Relaxed structures: SnO

Biaxial strain was applied to SnO in the (001) plane. Positive strain is tensile. The atoms and the rest of the lattice relaxed, so that the only stress is the imposed one.

SnO (P4/nmm), -1.5% biaxial strain in the (001) plane, relaxed in rev-vdW-DF2 (VASP):
{"group": "P4/nmm", "origin": 2, "cell": {"a": 3.788, "c": 4.906}, "sites": [["O", "2a", 0.25, 0.75, 0], ["Sn", "2c", 0.25, 0.25, 0.2405]]}

SnO (P4/nmm), +1.5% biaxial strain in the (001) plane, relaxed in rev-vdW-DF2 (VASP):
{"group": "P4/nmm", "origin": 2, "cell": {"a": 3.903, "c": 4.783}, "sites": [["O", "2a", 0.25, 0.75, 0], ["Sn", "2c", 0.25, 0.25, 0.2384]]}

SnO (P4/nmm), +3% biaxial strain in the (001) plane, relaxed in rev-vdW-DF2 (VASP):
{"group": "P4/nmm", "origin": 2, "cell": {"a": 3.961, "c": 4.722}, "sites": [["O", "2a", 0.25, 0.75, 0], ["Sn", "2c", 0.25, 0.25, 0.2371]]}

SnO (P4/nmm), +3% biaxial strain in the (001) plane, other dimensions held, relaxed in rev-vdW-DF2 (VASP):
{"group": "P4/nmm", "origin": 2, "cell": {"a": 3.961, "c": 4.845}, "sites": [["O", "2a", 0.25, 0.75, 0], ["Sn", "2c", 0.25, 0.25, 0.2321]]}
